Relaxed structures: Ga3AlP2Sb2

In Ga3AlP2Sb2, one Ga atom in 12 (site 3 of 3) was replaced by Mg or Ge. All runs used one cell of 32 atoms, in which the atoms and the lattice relaxed.

Ga3AlP2Sb2 (Pm), relaxed in N12 (VASP):
{"group": "Pm", "cell": {"a": 6.644, "b": 4.052, "c": 7.053, "beta": 90.13}, "sites": [["Al", "1b", 0.0195, 0.5, 0.3145], ["Ga", "1a", 0.5189, 0, 0.1832], ["Ga", "1a", 0.9784, 0, 0.8639], ["Ga", "1b", 0.4796, 0.5, 0.6373], ["P", "1a", 0.881, 0, 0.1838], ["P", "1b", 0.3793, 0.5, 0.3183], ["Sb", "1a", 0.369, 0, 0.8377], ["Sb", "1b", 0.8703, 0.5, 0.6614]]}

Mg substituting for Ga (site 3 of 3) in Ga3AlP2Sb2 (Pm), 1 in 12, relaxed in r2SCAN (our DFT code):
32
Lattice="-6.7424 0 7.1508 6.7647 0 7.1721 -6.7535 8.0935 -0.0107" pbc="T T T"
Ga -0.127 0 1
Sb -4.277 4.08 1.114
Sb -0.897 2.035 2.458
Ga -3.512 2.082 2.611
Ga -3.515 6.099 2.622
P -4.256 2.135 4.818
Al 0.185 2.011 4.923
P 2.604 2.019 4.898
Al -6.569 6.083 4.912
P -4.15 6.075 4.887
Mg -3.209 0 5.742
Ga -3.253 4.043 5.824
P -0.679 0 5.863
Ga 3.538 0 5.88
P -0.828 4.022 5.874
P -7.581 4.072 5.863
Ga -0.061 0 8.117
Ga -6.879 4.046 8.118
Ga -0.125 4.048 8.128
Sb -4.274 0 8.314
Sb -4.266 4.014 8.275
Sb 2.54 0 8.352
Sb -0.894 2.01 9.583
Sb -7.648 6.083 9.573
Sb -0.886 6.059 9.62
Ga -3.504 1.994 9.783
Ga -3.5 6.012 9.772
Al -6.63 6.031 12.047
P -4.245 5.958 11.979
Al 0.124 2.063 12.057
P -0.778 0 13.044
Ga -3.242 4.05 12.986

Mg substituting for Ga (site 3 of 3) in Ga3AlP2Sb2 (Pm), 1 in 12, relaxed in PBEsol (our DFT code):
32
Lattice="-6.7181 0 7.123 6.7413 0 7.1451 -6.7297 8.066 -0.011" pbc="T T T"
Ga -0.132 0 0.992
Sb -4.264 4.068 1.107
Sb -0.896 2.028 2.452
Ga -3.507 2.078 2.607
Ga -3.512 6.082 2.615
P -4.241 2.129 4.813
Al 0.196 2.007 4.904
P 2.603 2.012 4.891
Al -6.534 6.059 4.892
P -4.126 6.054 4.88
Mg -3.186 0 5.703
P -0.672 0 5.831
Ga -3.234 4.03 5.803
P -0.826 4.006 5.844
P -7.556 4.06 5.833
Ga 3.531 0 5.861
Ga -0.061 0 8.08
Ga -6.861 4.031 8.082
Ga -0.131 4.035 8.093
Sb -4.252 3.998 8.241
Sb -4.258 0 8.269
Sb 2.534 0 8.323
Sb -0.894 2.002 9.545
Sb -7.624 6.064 9.534
Sb -0.885 6.038 9.586
Ga -3.5 1.984 9.749
Ga -3.496 5.988 9.741
P -4.229 5.937 11.947
Al 0.123 2.055 12.012
Al -6.607 6.011 12.001
Ga -3.222 4.036 12.937
P -0.776 0 12.988

Mg substituting for Ga (site 3 of 3) in Ga3AlP2Sb2 (Pm), 1 in 12, relaxed in N12 (VASP):
32
Lattice="-6.6785 0 7.1058 6.6988 0 7.1252 -6.6886 8.0233 -0.0097" pbc="T T T"
Ga -0.129 0 0.975
Sb -4.232 4.046 1.111
Sb -0.884 2.015 2.45
Ga -3.486 2.065 2.615
Ga -3.493 6.054 2.62
P -4.219 2.108 4.81
Al 0.188 1.994 4.893
P 2.57 2 4.879
Al -6.501 6.029 4.883
P -4.119 6.023 4.87
Mg -3.167 0 5.681
P -0.675 0 5.804
Ga 3.5 0 5.844
P -7.503 4.036 5.805
Ga -3.217 4.008 5.786
P -0.814 3.988 5.815
Ga -0.071 0 8.049
Ga -6.82 4.011 8.052
Ga -0.131 4.012 8.061
Sb -4.223 0 8.24
Sb -4.222 3.978 8.226
Sb 2.516 0 8.303
Sb -0.885 1.992 9.531
Sb -7.574 6.031 9.521
Sb -0.874 6.008 9.565
Ga -3.483 1.969 9.735
Ga -3.476 5.959 9.73
P -4.209 5.915 11.925
Al 0.127 2.041 11.984
Al -6.562 5.983 11.974
P -0.772 0 12.94
Ga -3.207 4.015 12.902

Mg substituting for Ga (site 3 of 3) in Ga3AlP2Sb2 (Pm), 1 in 12, relaxed in HSE06 (our DFT code):
32
Lattice="-6.7391 0 7.1796 6.7627 0 7.2022 -6.7509 8.0798 -0.0113" pbc="T T T"
Ga -0.125 0 0.998
Sb -4.272 4.074 1.113
Sb -0.897 2.031 2.478
Ga -3.514 2.079 2.625
Ga -3.517 6.089 2.636
P -4.255 2.125 4.838
Al 0.185 2.007 4.943
P 2.601 2.015 4.919
Al -6.566 6.072 4.931
P -4.15 6.064 4.907
Mg -3.208 0 5.769
Ga -3.253 4.034 5.845
P -0.68 0 5.887
Ga 3.534 0 5.903
P -0.825 4.015 5.897
P -7.576 4.065 5.886
Ga -0.056 0 8.144
Ga -6.873 4.037 8.145
Ga -0.122 4.042 8.157
Sb -4.268 0 8.345
Sb -4.26 4.006 8.304
Sb 2.544 0 8.38
Sb -0.892 2.007 9.631
Sb -7.643 6.073 9.62
Sb -0.885 6.049 9.669
Ga -3.505 1.991 9.827
Ga -3.502 6.001 9.816
P -4.243 5.954 12.029
Al 0.125 2.058 12.106
Al -6.626 6.022 12.094
Ga -3.241 4.046 13.036
P -0.776 0 13.096

Ge substituting for Ga (site 3 of 3) in Ga3AlP2Sb2 (Pm), 1 in 12, relaxed in r2SCAN (our DFT code):
32
Lattice="-6.6872 0 7.0549 6.7369 0 7.1018 -6.7121 8.2329 -0.0234" pbc="T T T"
Ga -0.153 0 0.969
Sb -4.237 4.114 1.133
Sb -0.863 2.058 2.39
Ga -3.474 2.073 2.54
Ga -3.473 6.166 2.527
P 2.571 2.034 4.821
P -4.163 2.156 4.796
Al -6.566 6.171 4.834
P -4.141 6.199 4.797
Al 0.146 2.062 4.857
Ge -3.227 0 5.721
P -0.733 0 5.822
Ga 3.505 0 5.785
P -7.504 4.122 5.777
P -0.792 4.111 5.801
Ga -3.217 4.161 5.767
Ga -6.824 4.116 8.039
Ga -0.083 0 8.088
Ga -0.112 4.117 8.063
Sb -4.22 0 8.222
Sb -4.212 4.119 8.211
Sb 2.527 0 8.258
Sb -7.554 6.172 9.441
Sb -0.842 2.061 9.464
Sb -0.838 6.175 9.468
Ga -3.448 2.067 9.605
Ga -3.45 6.16 9.619
Al 0.156 2.084 11.93
Al -6.556 6.149 11.907
P -4.139 6.077 11.874
Ga -3.192 4.072 12.845
P -0.746 0 12.856

Ge substituting for Ga (site 3 of 3) in Ga3AlP2Sb2 (Pm), 1 in 12, relaxed in PBEsol (our DFT code):
32
Lattice="-6.6537 0 7.0313 6.6998 0 7.0748 -6.6767 8.2121 -0.0217" pbc="T T T"
Ga -0.161 0 0.955
Sb -4.215 4.104 1.131
Sb -0.859 2.053 2.377
Ga -3.466 2.064 2.538
Ga -3.462 6.148 2.53
P 2.56 2.029 4.818
P -4.127 2.14 4.796
Al 0.146 2.057 4.838
Al -6.531 6.155 4.816
P -4.117 6.183 4.796
Ge -3.214 0 5.71
P -7.464 4.11 5.745
Ga -3.195 4.152 5.748
P -0.743 0 5.785
Ga 3.49 0 5.761
P -0.787 4.102 5.767
Ga -0.099 0 8.047
Ga -6.798 4.106 8.002
Ga -0.121 4.106 8.024
Sb -4.202 0 8.202
Sb 2.508 0 8.221
Sb -4.192 4.108 8.184
Sb -0.837 2.056 9.43
Sb -7.514 6.156 9.409
Sb -0.836 6.159 9.43
Ga -3.439 2.064 9.583
Ga -3.443 6.148 9.591
P -4.104 6.072 11.849
Al 0.163 2.076 11.89
Al -6.514 6.136 11.868
P -0.745 0 12.796
Ga -3.172 4.06 12.801

Ge substituting for Ga (site 3 of 3) in Ga3AlP2Sb2 (Pm), 1 in 12, relaxed in N12 (VASP):
32
Lattice="-6.6243 0 7.0176 6.67 0 7.0608 -6.6471 8.1665 -0.0216" pbc="T T T"
Ga -0.164 0 0.947
Sb -4.193 4.082 1.13
Sb -0.849 2.042 2.382
Ga -3.45 2.055 2.542
Ga -3.448 6.116 2.533
Al 0.151 2.044 4.831
P 2.54 2.022 4.808
P -4.129 2.128 4.783
Al -6.496 6.122 4.809
P -4.107 6.145 4.786
Ge -3.195 0 5.697
P -7.426 4.089 5.724
Ga -3.184 4.122 5.735
P -0.779 4.077 5.746
P -0.72 0 5.765
Ga 3.47 0 5.75
Ga -0.095 0 8.025
Ga -6.768 4.083 7.979
Ga -0.121 4.084 8.001
Sb -4.183 0 8.186
Sb 2.503 0 8.21
Sb -4.17 4.084 8.169
Sb -0.83 2.045 9.417
Sb -7.477 6.122 9.396
Sb -0.827 6.124 9.421
Ga -3.425 2.051 9.572
Ga -3.427 6.112 9.581
P -4.106 6.039 11.823
Al -6.491 6.102 11.844
Al 0.157 2.065 11.866
P -0.74 0 12.763
Ga -3.161 4.045 12.775

Ge substituting for Ga (site 3 of 3) in Ga3AlP2Sb2 (Pm), 1 in 12, relaxed in HSE06 (our DFT code):
32
Lattice="-6.6802 0 7.0609 6.7284 0 7.1064 -6.7043 8.2494 -0.0228" pbc="T T T"
Ga -0.149 0 0.969
Sb -4.228 4.119 1.136
Sb -0.859 2.061 2.39
Ga -3.473 2.073 2.543
Ga -3.47 6.175 2.531
P 2.561 2.035 4.825
P -4.151 2.154 4.807
Al -6.566 6.184 4.834
P -4.143 6.214 4.803
Al 0.139 2.066 4.857
Ge -3.233 0 5.73
P -0.75 0 5.822
Ga 3.497 0 5.787
P -7.492 4.127 5.778
P -0.788 4.122 5.801
Ga -3.215 4.174 5.769
Ga -6.817 4.124 8.046
Ga -0.093 0 8.093
Ga -0.113 4.125 8.069
Sb -4.207 0 8.229
Sb -4.204 4.13 8.219
Sb 2.521 0 8.261
Sb -0.837 2.067 9.475
Sb -7.541 6.183 9.452
Sb -0.835 6.188 9.474
Ga -3.446 2.074 9.615
Ga -3.449 6.176 9.627
Al 0.159 2.087 11.939
P -4.127 6.096 11.891
Al -6.545 6.163 11.916
P -0.743 0 12.863
Ga -3.191 4.075 12.853
